Computed properties of Rb3KCl8 (P1)

Rb3KCl8 was derived from KCl2 (C2/m) by replacing 75% of the K by Rb in an ordered pattern.

How was it computed?
The geometry is from PBEsol (VASP, 450 eV cutoff). Single-point runs followed with G0W0@r2SCAN (VASP). Values from the machine-learned potential PET-MAD-S 1.6 follow a separate relaxation.

Computing times, on virtual CPUs of a shared AMD EPYC server
Method | k-points | One run
PBEsol (VASP) | 4×4×3 | not given
r2SCAN (GPAW) | 4×4×3 | 25 min on 8 CPUs
HSE06 (VASP) | 2×2×2 | not given
HSEsol (VASP) | 2×2×2 | not given
G0W0@r2SCAN (VASP) | 2×2×2 | not given
evGW0@r2SCAN (VASP) | 2×2×2 | not given
G0W0+BSE (VASP) | 4×4×2 | not given
PET-MAD-S 1.6 | n/a | under 1 s on 1 CPU
One run is the wall time to compute the 12-atom cell from scratch, at fixed geometry with those k-points, plus any analysis of its bands, orbitals and charges, which differs between methods. The time of a method with +BSE in its name includes its semilocal bands and screening, but not the run whose gap it borrows.

The G0W0@r2SCAN gap is rough, as its basis and k-mesh aren't fully converged.

What does the calculation predict?
Property | PBEsol | G0W0@r2SCAN | PET-MAD-S 1.6
Band gap (eV) | 2.70 | 5.35 | n/a
Formation energy (eV/atom) | −1.386 | n/a | −1.545
Volume per atom (Å³) | 33.90 | n/a | 34.97
Bulk modulus (GPa) | n/a | n/a | 12

In PBEsol the gap is direct in this ordered cell; the valence edge is mainly Cl p; the conduction edge is mainly Cl p. The self-consistent evGW0@r2SCAN in the program VASP gives a band gap of 5.75 eV. Excitons were added by the Bethe-Salpeter equation (G0W0+BSE, in VASP), on PBEsol bands moved rigidly to the gap of G0W0@r2SCAN. A supercell's folded zone can make an indirect gap and its exciton count as direct. In tests, such excitons' binding energies lay up to 35% above those of published calculations. The ions are held still. In a polar crystal their screening weakens the real binding, at times severalfold if it is well under 1 eV. The equation's k-mesh and limited bands can put its refractive index 5% off, or 10% near the absorption edge. Too narrow a borrowed gap puts the excitons too low by as much, and an index too high. In G0W0+BSE, the lowest direct exciton's binding energy is 2.51 eV, the lowest bright exciton's energy is 4.34 eV and the mean refractive index at 589 nm is 1.85. The binding energy counts from the smallest direct gap, and that exciton is dark or weak.

What is known of its stability?
At 0 K, PET-MAD-S 1.6 finds no imaginary vibration at the zone centre.

Where are the atoms?
Triclinic, P1 (No. 1), with a = 6.401 Å, b = 6.402 Å, c = 10.184 Å, α = 99.8°, β = 98.1°, γ = 90.9°
Cl (0.974, 0.701, 0.3555), (0.475, 0.205, 0.3560), (0.528, 0.793, 0.6387), (0.027, 0.291, 0.6370), (0.819, 0.746, 0.1003), (0.307, 0.230, 0.1021), (0.686, 0.776, 0.9001), (0.177, 0.263, 0.9019)
Rb (0.040, 0.801, 0.6841), (0.541, 0.304, 0.6879), (0.461, 0.694, 0.3103)
K (0.967, 0.195, 0.3262)